Ge2SnC2 (Ima2)

The starting structure is that of Ge (Fd-3m), with 2/5 of the Ge replaced by C and 1/5 of the Ge replaced by Sn in one ordered arrangement.

Method
Structure relaxed by r2SCAN in the program VASP. Relaxed separately: PBEsol (VASP) and the machine-learned potential PET-MAD-S 1.6.

Computing times, on virtual CPUs of a shared Intel Xeon server
Method | k-points | One run
r2SCAN (VASP) | 12×12×12 | 3.7 min on 16 CPUs
PBEsol (VASP) | 12×12×12 | 4.8 min on 12 CPUs
TM (VASP) | 12×12×12 | 18 min on 16 CPUs
PET-MAD-S 1.6 | n/a | under 1 s on 1 CPU
One run is the wall time to compute the 10-atom cell from scratch, at fixed geometry with those k-points, plus any analysis of its bands, orbitals and charges, which differs between methods.

A machine-learned potential finds that this structure, once disturbed, distorts and gains at least 144 meV per atom. The formation energy's elemental references include diamond-cubic C. The density of states is a broadened average over interpolated bands, and can be 20% or more from the value at the Fermi level itself.

Structure
The crystal is orthorhombic, Ima2 (No. 46), with a = 2.643 Å, b = 6.450 Å, c = 19.305 Å. Its sites are C 4b (3/4, 0.054, 0.3243), 4b (3/4, 0.056, 0.1638); Ge 4b (1/4, 0.728, 0.2463), 4b (1/4, 0.707, 0.0829); Sn 4b (1/4, 0.740, 0.4326).

Properties
Method | Formation energy (eV/atom) | Volume per atom (Å³) | Density of states at E_F (states/eV per atom)
r2SCAN | 0.710 | 16.45 | 0.35
PBEsol | 0.621 | 16.13 | 0.38
PET-MAD-S 1.6 | 0.707 | 16.51 | n/a

It has no band gap in r2SCAN, and the states at the Fermi level are mainly Ge p, C p and Sn p.

Stability
At 0 K, PET-MAD-S 1.6 finds it unstable, with imaginary vibration at the zone centre (down to 27i cm⁻¹). In r2SCAN it is unstable against its elements.